Computed properties of SrAlZn2Ga (Imm2)

SrAlZn2Ga was derived from SrMgZn2Ga (Imm2) by replacing Mg by Al.

How was it computed?
We optimised the atoms and lattice with plane-wave r2SCAN in our DFT code, keeping the symmetry. For comparison we relaxed it with PBEsol (our DFT code).

Computing times, on virtual CPUs of a shared AMD EPYC server
Method | k-points | One run
r2SCAN (our DFT code) | 9×9×9 | 68 s on 1 CPU
PBEsol (our DFT code) | 9×9×9 | 51 s on 1 CPU
r2SCAN+SOC (our DFT code) | 9×9×9 | 2.7 min on 1 CPU
HSE06 (our DFT code) | 7×7×7 | 44 s on 4 CPUs
HISS (our DFT code) | 7×7×7 | 50 s on 4 CPUs
One run is the wall time to compute the 5-atom cell from scratch, at fixed geometry with those k-points, plus any analysis of its bands, orbitals and charges, which differs between methods.

The plasma energy is the unscreened one, from the bands' slopes on the Fermi surface, which was sampled on a fine grid of its own, and not on the k-mesh. It is not the plasmon's energy, which is shifted by transitions between bands. Among metals that have been measured, Drude fits to optical data mostly come within 10% of such values for simple and noble metals. They are up to about 40% lower for transition metals and their compounds, and lower still for strongly correlated ones. The mean over directions is a root mean square. The resistivity is only the part that phonons cause in a perfect, ordered crystal, by the Boltzmann equation with harmonic phonons and no thermal expansion. In tests, half of 74 compounds measured 1.1 to 2 times r2SCAN's value, or 1.2 to 2.1 times PBEsol's, in part from their defects. A quarter measured more, carbides often several times as much, and a few about a third less than was computed. The mean over directions is the inverse of the mean conductivity, and is near a polycrystal's value.

What does the calculation predict?
Property | r2SCAN | PBEsol
Formation energy (eV/atom) | −0.376 | −0.337
Volume per atom (Å³) | 20.24 | 19.76
Resistivity from phonons at 300 K (mean over directions), in μΩ cm | 13.7 | 12.8
Drude plasma energy (mean over directions), in eV | 5.65 | 5.65

It has no band gap in r2SCAN. It has none in HSE06 or HISS either. SOGGA11 in the program VASP disagrees on the volume per atom, giving 22.31 Å³.

What is known of its stability?
At 0 K, r2SCAN finds no imaginary vibration in a supercell of 135 atoms.

Where are the atoms?
The crystal is orthorhombic (Imm2). Its primitive cell in POSCAR format:
SrAlZn2Ga
1.0
-4.2781 0 0
0 4.2585 0
2.1391 -2.1293 -5.5559
Al Zn Ga Sr
1 2 1 1
Direct
0.7513 0.2513 0.5027
0.3851 0.3851 0.7703
0.2513 0.7513 0.5026
0.6153 0.6153 0.2306
0.0011 0.0011 0.0021